Relaxed structures: CO2

The crystal structure of CO2 was changed from Pa-3 to Pbcn, Cmce or P41212. The composition was held, and the atoms and the lattice relaxed within each structure's symmetry.

CO2 (Pa-3), relaxed in rVV10 (our DFT code):
{"group": "Pa-3", "cell": {"a": 5.506}, "sites": [["C", "4a", 0, 0, 0], ["O", "8c", 0.1229, 0.1229, 0.1229]]}

CO2 (Pa-3), relaxed in r2SCAN+D3(BJ) (our DFT code):
{"group": "Pa-3", "cell": {"a": 5.496}, "sites": [["C", "4a", 0, 0, 0], ["O", "8c", 0.1218, 0.1218, 0.1218]]}

CO2 (Pa-3), relaxed in r2SCAN+D3(BJ)-ATM (our DFT code):
{"group": "Pa-3", "cell": {"a": 5.507}, "sites": [["C", "4a", 0, 0, 0], ["O", "8c", 0.1216, 0.1216, 0.1216]]}

CO2 (Pa-3), relaxed in LDA (CP2K):
{"group": "Pa-3", "cell": {"a": 5.296}, "sites": [["C", "4a", 0, 0, 0], ["O", "8c", 0.1271, 0.1271, 0.1271]]}

CO2 (Pbcn), relaxed in r2SCAN+D3(BJ)-ATM (our DFT code):
{"group": "Pbcn", "cell": {"a": 4.807, "b": 6.278, "c": 5.718}, "sites": [["C", "4c", 0, 0.3531, 0.75], ["O", "8d", 0.2006, 0.3538, 0.8628]]}

CO2 (Cmce), relaxed in r2SCAN+D3(BJ)-ATM (our DFT code):
{"group": "Cmce", "cell": {"a": 5.376, "b": 4.829, "c": 6.487}, "sites": [["C", "4a", 0, 0, 0], ["O", "8f", 0, 0.1936, 0.8942]]}

CO2 (P42/mnm), relaxed in r2SCAN+D3(BJ)-ATM (our DFT code):
{"group": "P4_2/mnm", "cell": {"a": 4.276, "c": 4.621}, "sites": [["C", "2b", 0, 0, 0.5], ["O", "4g", 0.1918, 0.1918, 0.5]]}
